Crystal record: Zn2BiSbO6 (R-3)

The starting structure is a calculated one from the Alexandria database (agm004950732).

How was it computed?
Structure relaxed by r2SCAN in the program VASP. Also run on that structure: G0W0@r2SCAN (VASP). Relaxed separately: PBEsol (VASP).

Computing times, on virtual CPUs of a shared Intel Xeon server
Method | k-points | One run
r2SCAN (VASP) | 8×8×8 | 3.6 min on 12 CPUs
PBEsol (VASP) | 8×8×8 | 4 min on 2 CPUs
TASK (VASP) | 8×8×8 | 7 min on 6 CPUs
mBJ (VASP) | 8×8×8 | 5.6 min on 2 CPUs
HSE06 (VASP) | 4×4×4 | 14 min on 16 CPUs
G0W0@r2SCAN (VASP) | 4×4×4 | 27 min on 16 CPUs
evGW@r2SCAN (VASP) | 2×2×2 | 6.4 min on 6 CPUs
RPA@r2SCAN (VASP) | n/a | 97 min on 16 CPUs
G0W0+BSE (VASP) | 6×6×6 | 27 min on 16 CPUs
One run is the wall time to compute the 10-atom cell from scratch, at fixed geometry with those k-points, plus any analysis of its bands, orbitals and charges, which differs between methods. The time of a method with +BSE in its name includes its semilocal bands and screening, but not the run whose gap it borrows. The RPA's time for a cell covers about twenty starts of its program, on the primitive cell and several k-meshes, which count as one run.

The G0W0@r2SCAN gap is rough, as its basis and k-mesh aren't fully converged. Spin-orbit coupling is left out of the properties listed below, though the crystal holds Bi and Sb. Optical values are for the mean permittivity over polarisations, from direct transitions, broadened by 0.1 eV or more, and lack excitons, local fields and phonons. They have a k-mesh of their own (12×12×12), which can leave them a few per cent off. For G0W0@r2SCAN they come from the transitions of r2SCAN, all moved by the difference between the direct gaps, which can jump by a few tenths of an eV where that gap changes its k-point or its bands. The onset of absorption is not the band gap. In tests on known crystals, it was typically 23% too low in PBEsol and 8% too low in r2SCAN. In tests on transparent crystals, the index at 589 nm was typically 11% too high in PBEsol and 6% too high in r2SCAN.

What does the calculation predict?
Property | r2SCAN | G0W0@r2SCAN | PBEsol
Band gap (eV) | 2.67 | 3.64 | 2.07
Formation energy (eV/atom) | −1.551 | n/a | −1.445
Volume per atom (Å³) | 13.16 | n/a | 13.16
Onset of strong absorption (10 per μm), in eV | 3.53 | 4.50 | 2.95
Reflectance at 589 nm (%) | 14.9 | 12.6 | 18.7
Refractive index at 589 nm | 2.26 | 2.10 | 2.53

In r2SCAN the gap is indirect; the valence edge is mainly O p; the conduction edge is mainly Sb s, O s and O p. evGW@r2SCAN tends to overestimate gaps. The self-consistent evGW@r2SCAN in the program VASP gives a band gap of 4.10 eV. Excitons were added by the Bethe-Salpeter equation (G0W0+BSE, in VASP), on r2SCAN bands moved rigidly to the gap of G0W0@r2SCAN. The equation's k-mesh and limited bands can put its refractive index 5% off, or 10% near the absorption edge. Too narrow a borrowed gap puts the excitons too low by as much, and an index too high. In G0W0+BSE, the mean refractive index at 589 nm is 2.27.

What is known of its stability?
At 0 K, the machine-learned potential PET-OMat-S finds a vibration that is very soft or unstable. The RPA's numerical error is about 5 meV per atom in a crystal with a clear gap and 15 in one without, or at times three times that, so it doesn't resolve smaller differences. In RPA@r2SCAN (VASP), at the r2SCAN geometry, this crystal's formation energy from the elements is −1.546 eV/atom.

Where are the atoms?
data_Zn2BiSbO6
_symmetry_space_group_name_H-M 'R-3'
_symmetry_Int_Tables_number 148
_cell_length_a 5.331
_cell_length_b 5.331
_cell_length_c 16.039
_cell_angle_alpha 90
_cell_angle_beta 90
_cell_angle_gamma 120
loop_
_atom_site_label
_atom_site_fract_x
_atom_site_fract_y
_atom_site_fract_z
O1 0.0279 0.3433 0.099
Zn1 0 0 0.1997
Sb1 0 0 0.5
Bi1 0 0 0